Relaxed structures: WMoSSe3

One point defect at a time was put into WMoSSe3: Se vacancy (site 3 of 3); Se-on-W antisite (next to 6 S). The perfect cell has 36 atoms. Its lattice was held, and the atoms relaxed.

WMoSSe3 (P-6m2), relaxed in r2SCAN+D3(BJ):
{"group": "P-6m2", "cell": {"a": 3.263, "c": 25.789}, "sites": [["Mo", "2h", "1/3", "2/3", 0.2542], ["S", "2h", "1/3", "2/3", 0.4407], ["Se", "2h", "1/3", "2/3", 0.065], ["Se", "2i", "2/3", "1/3", 0.1894], ["Se", "2i", "2/3", "1/3", 0.3189], ["W", "1e", "2/3", "1/3", 0], ["W", "1f", "2/3", "1/3", 0.5]]}

WMoSSe3 (P-6m2), relaxed in rVV10:
{"group": "P-6m2", "cell": {"a": 3.315, "c": 25.994}, "sites": [["Mo", "2i", "2/3", "1/3", 0.2545], ["S", "2i", "2/3", "1/3", 0.4403], ["Se", "2h", "1/3", "2/3", 0.1891], ["Se", "2h", "1/3", "2/3", 0.32], ["Se", "2i", "2/3", "1/3", 0.0658], ["W", "1c", "1/3", "2/3", 0], ["W", "1d", "1/3", "2/3", 0.5]]}

WMoSSe3 (P-6m2), relaxed in r2SCAN+D3(BJ)-ATM:
{"group": "P-6m2", "cell": {"a": 3.268, "c": 26.078}, "sites": [["Mo", "2i", "2/3", "1/3", 0.2542], ["S", "2i", "2/3", "1/3", 0.4413], ["Se", "2h", "1/3", "2/3", 0.1902], ["Se", "2h", "1/3", "2/3", 0.3182], ["Se", "2i", "2/3", "1/3", 0.0643], ["W", "1c", "1/3", "2/3", 0], ["W", "1d", "1/3", "2/3", 0.5]]}

A neutral Se vacancy (site 3 of 3) in WMoSSe3 (P-6m2), 36-atom cell, relaxed in r2SCAN+D3(BJ):
{"group": "P31m", "cell": {"a": 5.652, "c": 25.789}, "sites": [["Mo", "3c", 0, 0.6667, 0.2545], ["Mo", "3c", 0, 0.6704, 0.7451], ["S", "3c", 0, 0.6666, 0.4413], ["S", "3c", 0, 0.667, 0.5599], ["Se", "1a", 0, 0, 0.1898], ["Se", "1a", 0, 0, 0.3192], ["Se", "1a", 0, 0, 0.8088], ["Se", "2b", "1/3", "2/3", 0.1898], ["Se", "2b", "1/3", "2/3", 0.3192], ["Se", "2b", "1/3", "2/3", 0.6803], ["Se", "2b", "1/3", "2/3", 0.8095], ["Se", "3c", 0, 0.6666, 0.0651], ["Se", "3c", 0, 0.6668, 0.935], ["W", "1a", 0, 0, 0.0001], ["W", "1a", 0, 0, 0.5005], ["W", "2b", "1/3", "2/3", 0.0001], ["W", "2b", "1/3", "2/3", 0.5006]]}

A neutral Se vacancy (site 3 of 3) in WMoSSe3 (P-6m2), 36-atom cell, relaxed in rVV10:
{"group": "P31m", "cell": {"a": 5.743, "c": 25.994}, "sites": [["Mo", "3c", 0, 0.6667, 0.2549], ["Mo", "3c", 0, 0.6695, 0.7445], ["S", "3c", 0, 0.6667, 0.4411], ["S", "3c", 0, 0.667, 0.5605], ["Se", "1a", 0, 0, 0.1895], ["Se", "1a", 0, 0, 0.3204], ["Se", "1a", 0, 0, 0.8087], ["Se", "2b", "1/3", "2/3", 0.1895], ["Se", "2b", "1/3", "2/3", 0.3203], ["Se", "2b", "1/3", "2/3", 0.6788], ["Se", "2b", "1/3", "2/3", 0.8097], ["Se", "3c", 0, 0.6666, 0.0657], ["Se", "3c", 0, 0.6668, 0.9341], ["W", "1a", 0, 0, 0.5008], ["W", "1a", 0, 0, 0], ["W", "2b", "1/3", "2/3", 0.5008], ["W", "2b", "1/3", "2/3", 0.9999]]}

A neutral Se vacancy (site 3 of 3) in WMoSSe3 (P-6m2), 36-atom cell, relaxed in r2SCAN+D3(BJ)-ATM:
{"group": "P31m", "cell": {"a": 5.661, "c": 26.078}, "sites": [["Mo", "3c", 0, 0.6667, 0.2545], ["Mo", "3c", 0, 0.6698, 0.7452], ["S", "3c", 0, 0.6666, 0.4419], ["S", "3c", 0, 0.667, 0.5592], ["Se", "1a", 0, 0, 0.1905], ["Se", "1a", 0, 0, 0.3185], ["Se", "1a", 0, 0, 0.808], ["Se", "2b", "1/3", "2/3", 0.1905], ["Se", "2b", "1/3", "2/3", 0.3185], ["Se", "2b", "1/3", "2/3", 0.681], ["Se", "2b", "1/3", "2/3", 0.8089], ["Se", "3c", 0, 0.6666, 0.0644], ["Se", "3c", 0, 0.6668, 0.9358], ["W", "1a", 0, 0, 0.0001], ["W", "1a", 0, 0, 0.5005], ["W", "2b", "1/3", "2/3", 0.0001], ["W", "2b", "1/3", "2/3", 0.5006]]}

A neutral Se-on-W antisite (next to 6 S) in WMoSSe3 (P-6m2), 36-atom cell, relaxed in r2SCAN+D3(BJ):
{"group": "Amm2", "cell": {"a": 25.789, "b": 9.789, "c": 5.652}, "sites": [["Mo", "4c", 0.255, 0, 0.9953], ["Mo", "8f", 0.255, 0.1666, 0.4953], ["S", "4c", 0.4398, 0, 0.9771], ["S", "8f", 0.4393, 0.1848, 0.5003], ["Se", "2b", 0.5, 0, 0.4407], ["Se", "4c", 0.065, 0, 0.9954], ["Se", "4c", 0.1902, 0, 0.3286], ["Se", "4c", 0.3198, 0, 0.3286], ["Se", "8f", 0.065, 0.1667, 0.4954], ["Se", "8f", 0.1902, 0.1667, 0.8287], ["Se", "8f", 0.3196, 0.1666, 0.8287], ["W", "2a", 0, 0, 0.3287], ["W", "4d", 0, 0.1667, 0.8287], ["W", "4e", 0.5, 0.1605, 0.8276]]}

A neutral Se-on-W antisite (next to 6 S) in WMoSSe3 (P-6m2), 36-atom cell, relaxed in rVV10:
{"group": "Amm2", "cell": {"a": 25.994, "b": 9.946, "c": 5.743}, "sites": [["Mo", "4c", 0.2552, 0, 0.9954], ["Mo", "8f", 0.2551, 0.1666, 0.4953], ["S", "4c", 0.4392, 0, 0.9756], ["S", "8f", 0.4387, 0.1859, 0.501], ["Se", "2b", 0.5, 0, 0.4394], ["Se", "4c", 0.0658, 0, 0.9955], ["Se", "4c", 0.1897, 0, 0.3287], ["Se", "4c", 0.3207, 0, 0.3286], ["Se", "8f", 0.0658, 0.1667, 0.4955], ["Se", "8f", 0.1897, 0.1667, 0.8287], ["Se", "8f", 0.3205, 0.1666, 0.8287], ["W", "2a", 0, 0, 0.3289], ["W", "4d", 0, "1/6", 0.8289], ["W", "4e", 0.5, 0.1603, 0.8275]]}

A neutral Se-on-W antisite (next to 6 S) in WMoSSe3 (P-6m2), 36-atom cell, relaxed in r2SCAN+D3(BJ)-ATM:
{"group": "Amm2", "cell": {"a": 26.078, "b": 9.805, "c": 5.661}, "sites": [["Mo", "4c", 0.2551, 0, 0.9953], ["Mo", "8f", 0.2551, 0.1666, 0.4952], ["S", "4c", 0.4405, 0, 0.9771], ["S", "8f", 0.44, 0.1849, 0.5006], ["Se", "2b", 0.5, 0, 0.4416], ["Se", "4c", 0.0643, 0, 0.9953], ["Se", "4c", 0.1911, 0, 0.3285], ["Se", "4c", 0.3191, 0, 0.3285], ["Se", "8f", 0.0643, 0.1667, 0.4953], ["Se", "8f", 0.1911, 0.1667, 0.8286], ["Se", "8f", 0.319, 0.1666, 0.8286], ["W", "2a", 0, 0, 0.3286], ["W", "4d", 0, "1/6", 0.8286], ["W", "4e", 0.5, 0.1605, 0.8278]]}
